Computed properties of BiInSb2Te6 (Cm)

The starting structure is that of Bi2Te3 (R-3m), with 1/2 of the Bi replaced by Sb and 1/4 of the Bi replaced by In in one ordered arrangement.

How was it computed?
VASP relaxed the cell in PBE+D3(BJ), with PBE PAW potentials (In_d, Sb, Te, Bi_d), a 450 eV cutoff, Gaussian smearing of 0.1 eV.

Computing times, on virtual CPUs of a shared server
Method | k-points | One run
PBE+D3(BJ) (VASP) | 7×4×7 | 2.8 min on 4 CPUs
One run is the wall time to compute the 10-atom cell from scratch, at fixed geometry with those k-points, plus any analysis of its bands, orbitals and charges, which differs between methods.

The density of states is a broadened average over interpolated bands, and can be 20% or more from the value at the Fermi level itself. The orbitals' densities at the program's own Fermi level add up to more than the PBE+D3(BJ) density of states. Two such values in three are over 10% too low, and some by half.

Where are the atoms?
The crystal is monoclinic, Cm (No. 8), with a = 20.091 Å, b = 4.310 Å, c = 7.383 Å, β = 97.5°. Its sites are In 2a (0.5980, 0, 0.199); Sb 2a (0.4001, 0, 0.802), 2a (0.1018, 0, 0.699); Te 2a (0.1804, 0, 0.390), 2a (0.0034, 0, 0.004), 2a (0.3125, 0, 0.097), 2a (0.6833, 0, 0.897), 2a (0.5032, 0, 0.500), 2a (0.8147, 0, 0.612); Bi 2a (0.9026, 0, 0.300).

What does the calculation predict?
Property | PBE+D3(BJ)
Formation energy (eV/atom) | −0.179
Volume per atom (Å³) | 31.69
Density of states at E_F (states/eV per atom) | 0.07

It has no band gap in PBE+D3(BJ), and the states at the Fermi level are mainly Te p.